Computed properties of ZnCd3O8 (R-3)

This crystal was derived from ZnO2 (Pa-3) by replacing 75% of the Zn by Cd in an ordered pattern.

Structure relaxed by HSE06 in our DFT code. Relaxed separately: r2SCAN (our DFT code), the machine-learned potential MACE-MPA-0 and r2SCAN+rVV10 (our DFT code).

Computing times, on virtual CPUs of a shared AMD EPYC server
Method | k-points | One run
HSE06 (our DFT code) | 5×5×5 | 2.8 min on 2 CPUs
r2SCAN (our DFT code) | 5×5×5 | 39 s on 1 CPU
r2SCAN+rVV10 (our DFT code) | 5×5×5 | 36 s on 1 CPU
DSH (VASP) | 3×3×3 | not given
HSE06+BSE (VASP) | 5×5×5 | not given
MACE-MPA-0 | n/a | under 1 s on 1 CPU
One run is the wall time to compute the 12-atom cell from scratch, at fixed geometry with those k-points, plus any analysis of its bands, orbitals and charges, which differs between methods. One run of DSH (VASP) leaves out the run for its permittivity. The time of a method with +BSE in its name includes its semilocal bands and screening, but not the run whose gap it borrows.

A review of the runs doubts the band gap from DSH (VASP), as the step to a band edge, which was taken from another method's bands, may not hold here.

Trigonal, R-3 (No. 148, hexagonal axes), with a = 7.388 Å, c = 8.963 Å
O 18f (0.2700, 0.2068, 0.133), 6c (0, 0, 0.419)
Cd 9e (0, 1/2, 0)
Zn 3a (0, 0, 0)

Zn has 6 O at 2.17 Å; Cd has 6 O at 2.27 to 2.32 Å.

Property | Method and value
Band gap (eV) | HSE06 gives 3.39, r2SCAN gives 2.16, r2SCAN+rVV10 gives 2.15
Formation energy (eV/atom) | HSE06 gives −0.563, r2SCAN gives −0.704, MACE-MPA-0 gives −0.743, r2SCAN+rVV10 gives −0.759
Volume per atom (Å³) | HSE06 gives 11.77, r2SCAN gives 11.70, MACE-MPA-0 gives 12.23, r2SCAN+rVV10 gives 11.56
Bulk modulus (GPa) | MACE-MPA-0 gives 120
Harmonic-mean electron mass (m_e) | r2SCAN+rVV10 gives 1.387
Harmonic-mean hole mass (m_e) | r2SCAN gives 1.15, r2SCAN+rVV10 gives 1.13
Shear modulus (GPa) | MACE-MPA-0 gives 36
Debye temperature from elasticity (K) | MACE-MPA-0 gives 359

In HSE06 the gap is indirect. The hybrid DSH in the program VASP disagrees on the band gap, giving 4.68 eV. Excitons were added by the Bethe-Salpeter equation (HSE06+BSE, in VASP), on r2SCAN bands moved rigidly to the gap of HSE06. In tests, such excitons' binding energies lay 10 to 90% above those of published calculations. The ions are held still. In a polar crystal their screening weakens the real binding, at times severalfold if it is well under 1 eV. The equation's k-mesh and limited bands can put its refractive index 5% off, or 10% near the absorption edge. HSE06's gap is often 1 to 3 eV too narrow in a wide-gap crystal, and about 1 eV in a thin film, which puts the excitons too low by as much, and an index up to 15% too high. In HSE06+BSE, the lowest direct exciton's binding energy is 0.79 eV, the lowest bright exciton's energy is 2.89 eV and the mean refractive index at 589 nm is 2.03. The binding energy counts from the smallest direct gap, and that exciton is dark or weak.

At 0 K, HSE06 finds no imaginary vibration at the zone centre. Its HSE06 energy of mixing from ZnO2 and CdO2 in the Pa-3 structure is +22 meV/atom.